Mg4Pt3AuAl2 (C2)

Mg4Pt3AuAl2 was built from Mg2Pt2Ga (Immm) by replacing 25% of the Pt by Au in an ordered pattern, then replacing Ga by Al.

The geometry is from r2SCAN (500 eV cutoff) under symmetry constraints. Values from the hybrid HISS and PBEsol follow a separate relaxation.

Computing times, on virtual CPUs of a shared AMD EPYC server
Method | k-points | One run
r2SCAN | 7×7×7 | 3 min on 1 CPU
PBEsol | 7×7×7 | 2.1 min on 1 CPU
r2SCAN+SOC | 7×7×7 | 86 s on 4 CPUs
HISS | 7×7×7 | 1.8 min on 8 CPUs
One run is the wall time to compute the 10-atom cell from scratch, at fixed geometry with those k-points, plus any analysis of its bands, orbitals and charges, which differs between methods.

HISS tends to make a metal's bands too wide and its moments too large, so a GGA is often nearer to measurement. HISS is a doubly range-separated hybrid on PBE, with exact exchange only at middle range. The density of states is a broadened average over interpolated bands, and can be 20% or more from the value at the Fermi level itself.

data_Mg4Pt3AuAl2
_symmetry_space_group_name_H-M 'C2'
_symmetry_Int_Tables_number 5
_cell_length_a 8.896
_cell_length_b 5.491
_cell_length_c 8.165
_cell_angle_alpha 90
_cell_angle_beta 117.67
_cell_angle_gamma 90
loop_
_atom_site_label
_atom_site_fract_x
_atom_site_fract_y
_atom_site_fract_z
Mg1 0.3091 0.9962 0.161
Mg2 0.3042 0.0047 0.6444
Al1 0.4917 0.4921 0.2509
Au1 0 0.2691 0
Pt1 0 0.2538 0.5
Pt2 0 0.7554 0
Pt3 0 0.7358 0.5

Formation energy (eV/atom): r2SCAN gives −0.811, PBEsol gives −0.747
Volume per atom (Å³): r2SCAN gives 17.66, HISS gives 17.66, PBEsol gives 17.54
Bulk modulus (GPa): PBEsol gives 105
Density of states within 0.4 eV of E_F (states/eV per atom): r2SCAN gives 0.30, HISS gives 0.25, PBEsol gives 0.31
Shear modulus (GPa): PBEsol gives 47
Debye temperature from elasticity (K): PBEsol gives 297

It has no band gap in r2SCAN. It has none in HISS either.

At 0 K, r2SCAN finds no imaginary vibration at the zone centre.